Computed properties of ZrW3N4 (Pm-3m)

ZrW3N4 was modelled from ZrTi3N4 (Pm-3m; itself made from TiN by substitution) by replacing Ti by W.

Our DFT code relaxed the cell in PBEsol, with our DFT code's soft PAW datasets, plane waves to 420 eV, Gaussian smearing of 0.1 eV. A copy was also relaxed with the machine-learned potential PET-OMAD-S, r2SCAN (our DFT code) and PW91 (VASP).

Computing times, on virtual CPUs of a shared Intel Xeon (Granite Rapids) server
Method | k-points | One run
PBEsol (our DFT code) | 8×8×8 | 20 s on 1 CPU
PW91 (VASP) | 8×8×8 | not given
r2SCAN (our DFT code) | 8×8×8 | 22 s on 1 CPU
PET-OMAD-S | n/a | under 1 s on 1 CPU
One run is the wall time to compute the 8-atom cell from scratch, at fixed geometry with those k-points, plus any analysis of its bands, orbitals and charges, which differs between methods.

A machine-learned potential finds that this structure, once disturbed, distorts and gains at least 210 meV per atom. PBEsol: This metal's shear constants change too much with the k-mesh or smearing to give. The density of states is a broadened average over interpolated bands, and can be 20% or more from the value at the Fermi level itself.

data_ZrW3N4
_symmetry_space_group_name_H-M 'Pm-3m'
_symmetry_Int_Tables_number 221
_cell_length_a 4.362
_cell_length_b 4.362
_cell_length_c 4.362
_cell_angle_alpha 90
_cell_angle_beta 90
_cell_angle_gamma 90
loop_
_atom_site_label
_atom_site_fract_x
_atom_site_fract_y
_atom_site_fract_z
N1 0 0.5 0.5
N2 0 0 0
W1 0 0 0.5
Zr1 0.5 0.5 0.5

Property | PBEsol | PET-OMAD-S | r2SCAN | PW91
Formation energy (eV/atom) | −0.410 | −0.413 | −0.285 | −0.269
Volume per atom (Å³) | 10.37 | 10.38 | 10.56 | 10.75
Bulk modulus (GPa) | 354 | 372 | 344 | 325
Density of states at E_F (states/eV per atom) | 0.55 | n/a | 0.55 | 0.59
Highest phonon at Γ (cm⁻¹) | 531 | 568 | 503 | 492

It has no band gap in PBEsol, and the states at the Fermi level are mainly W d. With 11×11×11 k-points in place of 8×8×8, PBEsol gives a density of states at E_F of 0.62 states/eV per atom.

At 0 K, PBEsol finds it unstable, with imaginary vibration at the zone centre (down to 337i cm⁻¹).